Relaxed structures: BaSrTi2O6

A uniaxial stress strained BaSrTi2O6 along [100]. Positive strain is tensile. The atoms and the rest of the lattice relaxed, so that the only stress is the imposed one.

BaSrTi2O6 (Pmm2), relaxed in PBEsol (VASP):
{"group": "Pmm2", "cell": {"a": 3.933, "b": 7.86, "c": 3.981}, "sites": [["Ba", "1d", 0.5, 0.5, 0.5786], ["O", "1a", 0, 0, 0.0577], ["O", "1b", 0, 0.5, 0.0669], ["O", "2g", 0, 0.241, 0.5596], ["O", "2h", 0.5, 0.242, 0.0635], ["Sr", "1c", 0.5, 0, 0.5881], ["Ti", "2g", 0, 0.245, 0.0912]]}

BaSrTi2O6 (Pmm2), +0.75% uniaxial strain along [100], relaxed in PBEsol (VASP):
{"group": "Pmm2", "cell": {"a": 3.962, "b": 7.848, "c": 3.967}, "sites": [["Ba", "1d", 0.5, 0.5, 0.5779], ["O", "1a", 0, 0, 0.0578], ["O", "1b", 0, 0.5, 0.0665], ["O", "2g", 0, 0.2414, 0.5606], ["O", "2h", 0.5, 0.2417, 0.0651], ["Sr", "1c", 0.5, 0, 0.5868], ["Ti", "2g", 0, 0.2451, 0.0898]]}

BaSrTi2O6 (Pmm2), +1.5% uniaxial strain along [100], relaxed in PBEsol (VASP):
{"group": "Pmm2", "cell": {"a": 3.992, "b": 7.837, "c": 3.956}, "sites": [["Ba", "1d", 0.5, 0.5, 0.5774], ["O", "1a", 0, 0, 0.0579], ["O", "1b", 0, 0.5, 0.0661], ["O", "2g", 0, 0.2417, 0.5615], ["O", "2h", 0.5, 0.2414, 0.0663], ["Sr", "1c", 0.5, 0, 0.5857], ["Ti", "2g", 0, 0.2451, 0.0886]]}

BaSrTi2O6 (Pmm2), +2.25% uniaxial strain along [100], relaxed in PBEsol (VASP):
{"group": "Pmm2", "cell": {"a": 4.021, "b": 7.825, "c": 3.945}, "sites": [["Ba", "1d", 0.5, 0.5, 0.577], ["O", "1a", 0, 0, 0.0581], ["O", "1b", 0, 0.5, 0.0658], ["O", "2g", 0, 0.2421, 0.5622], ["O", "2h", 0.5, 0.2411, 0.0674], ["Sr", "1c", 0.5, 0, 0.5849], ["Ti", "2g", 0, 0.2452, 0.0876]]}

BaSrTi2O6 (Pmm2), +2.25% uniaxial strain along [100], other dimensions held, relaxed in PBEsol (VASP):
{"group": "Pmm2", "cell": {"a": 4.021, "b": 7.86, "c": 3.981}, "sites": [["Ba", "1d", 0.5, 0.5, 0.5789], ["O", "1a", 0, 0, 0.0548], ["O", "1b", 0, 0.5, 0.0648], ["O", "2g", 0, 0.2418, 0.5584], ["O", "2h", 0.5, 0.2414, 0.0656], ["Sr", "1c", 0.5, 0, 0.59], ["Ti", "2g", 0, 0.245, 0.0918]]}
